Relaxed structures: Mg2CdZn2Te5

In Mg2CdZn2Te5, every Zn atom was replaced by Sn or Hg. Each began in the structure of Mg2CdZn2Te5, and the atoms and the lattice relaxed within its symmetry.

Mg2CdZn2Te5 (R3m), relaxed in LDA (VASP):
{"group": "R3m", "cell": {"a": 4.398, "c": 54.426}, "sites": [["Cd", "3a", 0, 0, 0.2675], ["Mg", "3a", 0, 0, 0.0031], ["Mg", "3a", 0, 0, 0.864], ["Te", "3a", 0, 0, 0.054], ["Te", "3a", 0, 0, 0.3183], ["Te", "3a", 0, 0, 0.5124], ["Te", "3a", 0, 0, 0.7831], ["Te", "3a", 0, 0, 0.9146], ["Zn", "3a", 0, 0, 0.4643], ["Zn", "3a", 0, 0, 0.7353]]}

Mg2CdZn2Te5 (R3m), relaxed in HISS (our DFT code):
{"group": "R3m", "cell": {"a": 4.464, "c": 55.122}, "sites": [["Cd", "3a", 0, 0, 0.7327], ["Mg", "3a", 0, 0, 0.136], ["Mg", "3a", 0, 0, 0.9972], ["Te", "3a", 0, 0, 0.0854], ["Te", "3a", 0, 0, 0.2168], ["Te", "3a", 0, 0, 0.4871], ["Te", "3a", 0, 0, 0.6816], ["Te", "3a", 0, 0, 0.9464], ["Zn", "3a", 0, 0, 0.2648], ["Zn", "3a", 0, 0, 0.5353]]}

Mg2CdSn2Te5 (R3m), unstable to distortion according to a learned potential, relaxed in PBEsol (our DFT code):
{"group": "R3m", "cell": {"a": 4.55, "c": 62.049}, "sites": [["Cd", "3a", 0, 0, 0.7326], ["Mg", "3a", 0, 0, 0.0066], ["Mg", "3a", 0, 0, 0.1266], ["Sn", "3a", 0, 0, 0.2701], ["Sn", "3a", 0, 0, 0.5268], ["Te", "3a", 0, 0, 0.081], ["Te", "3a", 0, 0, 0.218], ["Te", "3a", 0, 0, 0.4744], ["Te", "3a", 0, 0, 0.6866], ["Te", "3a", 0, 0, 0.9607]]}

Mg2CdSn2Te5 (R3m), unstable to distortion according to a learned potential, relaxed in LDA (VASP):
{"group": "R3m", "cell": {"a": 4.503, "c": 61.541}, "sites": [["Cd", "3a", 0, 0, 0.2674], ["Mg", "3a", 0, 0, 0.8735], ["Mg", "3a", 0, 0, 0.9934], ["Sn", "3a", 0, 0, 0.4734], ["Sn", "3a", 0, 0, 0.7302], ["Te", "3a", 0, 0, 0.0391], ["Te", "3a", 0, 0, 0.3132], ["Te", "3a", 0, 0, 0.5255], ["Te", "3a", 0, 0, 0.7819], ["Te", "3a", 0, 0, 0.9189]]}

Mg2CdSn2Te5 (R3m), unstable to distortion according to a learned potential, relaxed in HISS (our DFT code):
{"group": "R3m", "cell": {"a": 4.565, "c": 62.854}, "sites": [["Cd", "3a", 0, 0, 0.7327], ["Mg", "3a", 0, 0, 0.0072], ["Mg", "3a", 0, 0, 0.1261], ["Sn", "3a", 0, 0, 0.2711], ["Sn", "3a", 0, 0, 0.5269], ["Te", "3a", 0, 0, 0.0806], ["Te", "3a", 0, 0, 0.2176], ["Te", "3a", 0, 0, 0.4732], ["Te", "3a", 0, 0, 0.6866], ["Te", "3a", 0, 0, 0.9614]]}

Mg2CdHg2Te5 (R3m), relaxed in r2SCAN (our DFT code):
{"group": "R3m", "cell": {"a": 4.624, "c": 56.321}, "sites": [["Cd", "3a", 0, 0, 0.2669], ["Hg", "3a", 0, 0, 0.4672], ["Hg", "3a", 0, 0, 0.7329], ["Mg", "3a", 0, 0, 0.8664], ["Mg", "3a", 0, 0, 0.9993], ["Te", "3a", 0, 0, 0.0491], ["Te", "3a", 0, 0, 0.3174], ["Te", "3a", 0, 0, 0.518], ["Te", "3a", 0, 0, 0.7833], ["Te", "3a", 0, 0, 0.9163]]}

Mg2CdHg2Te5 (R3m), relaxed in PBEsol (our DFT code):
{"group": "R3m", "cell": {"a": 4.592, "c": 55.829}, "sites": [["Cd", "3a", 0, 0, 0.7332], ["Hg", "3a", 0, 0, 0.2671], ["Hg", "3a", 0, 0, 0.533], ["Mg", "3a", 0, 0, 0.0007], ["Mg", "3a", 0, 0, 0.1336], ["Te", "3a", 0, 0, 0.0835], ["Te", "3a", 0, 0, 0.2167], ["Te", "3a", 0, 0, 0.4823], ["Te", "3a", 0, 0, 0.6828], ["Te", "3a", 0, 0, 0.9506]]}

Mg2CdHg2Te5 (R3m), relaxed in LDA (VASP):
{"group": "R3m", "cell": {"a": 4.55, "c": 55.321}, "sites": [["Cd", "3a", 0, 0, 0.7332], ["Hg", "3a", 0, 0, 0.2671], ["Hg", "3a", 0, 0, 0.533], ["Mg", "3a", 0, 0, 0.0008], ["Mg", "3a", 0, 0, 0.1335], ["Te", "3a", 0, 0, 0.0834], ["Te", "3a", 0, 0, 0.2167], ["Te", "3a", 0, 0, 0.4822], ["Te", "3a", 0, 0, 0.6828], ["Te", "3a", 0, 0, 0.9507]]}

Mg2CdHg2Te5 (R3m), relaxed in HISS (our DFT code):
{"group": "R3m", "cell": {"a": 4.598, "c": 56.058}, "sites": [["Cd", "3a", 0, 0, 0.7332], ["Hg", "3a", 0, 0, 0.2669], ["Hg", "3a", 0, 0, 0.5331], ["Mg", "3a", 0, 0, 0.0005], ["Mg", "3a", 0, 0, 0.1337], ["Te", "3a", 0, 0, 0.0837], ["Te", "3a", 0, 0, 0.2167], ["Te", "3a", 0, 0, 0.4825], ["Te", "3a", 0, 0, 0.6827], ["Te", "3a", 0, 0, 0.9505]]}

Mg2CdSn2Te5 (R3m), held on the lattice of Mg2CdZn2Te5, relaxed in r2SCAN (our DFT code):
{"group": "R3m", "cell": {"a": 4.475, "c": 55.257}, "sites": [["Cd", "3a", 0, 0, 0.272], ["Mg", "3a", 0, 0, 0.8727], ["Mg", "3a", 0, 0, 0.9778], ["Sn", "3a", 0, 0, 0.4746], ["Sn", "3a", 0, 0, 0.7267], ["Te", "3a", 0, 0, 0.0347], ["Te", "3a", 0, 0, 0.3223], ["Te", "3a", 0, 0, 0.5314], ["Te", "3a", 0, 0, 0.7819], ["Te", "3a", 0, 0, 0.9224]]}

Mg2CdSn2Te5 (R3m), held on the lattice of Mg2CdZn2Te5, relaxed in PBEsol (our DFT code):
{"group": "R3m", "cell": {"a": 4.442, "c": 54.912}, "sites": [["Cd", "3a", 0, 0, 0.2731], ["Mg", "3a", 0, 0, 0.8725], ["Mg", "3a", 0, 0, 0.9765], ["Sn", "3a", 0, 0, 0.4745], ["Sn", "3a", 0, 0, 0.7269], ["Te", "3a", 0, 0, 0.0345], ["Te", "3a", 0, 0, 0.3239], ["Te", "3a", 0, 0, 0.5309], ["Te", "3a", 0, 0, 0.7815], ["Te", "3a", 0, 0, 0.9223]]}

Mg2CdSn2Te5 (R3m), held on the lattice of Mg2CdZn2Te5, relaxed in LDA (VASP):
{"group": "R3m", "cell": {"a": 4.397, "c": 54.425}, "sites": [["Cd", "3a", 0, 0, 0.2731], ["Mg", "3a", 0, 0, 0.8724], ["Mg", "3a", 0, 0, 0.9759], ["Sn", "3a", 0, 0, 0.4749], ["Sn", "3a", 0, 0, 0.7272], ["Te", "3a", 0, 0, 0.0344], ["Te", "3a", 0, 0, 0.3241], ["Te", "3a", 0, 0, 0.5311], ["Te", "3a", 0, 0, 0.7814], ["Te", "3a", 0, 0, 0.9221]]}

Mg2CdSn2Te5 (R3m), held on the lattice of Mg2CdZn2Te5, relaxed in HISS (our DFT code):
{"group": "R3m", "cell": {"a": 4.464, "c": 55.121}, "sites": [["Cd", "3a", 0, 0, 0.7284], ["Mg", "3a", 0, 0, 0.0215], ["Mg", "3a", 0, 0, 0.1272], ["Sn", "3a", 0, 0, 0.2736], ["Sn", "3a", 0, 0, 0.5256], ["Te", "3a", 0, 0, 0.0774], ["Te", "3a", 0, 0, 0.2178], ["Te", "3a", 0, 0, 0.4684], ["Te", "3a", 0, 0, 0.6781], ["Te", "3a", 0, 0, 0.9654]]}
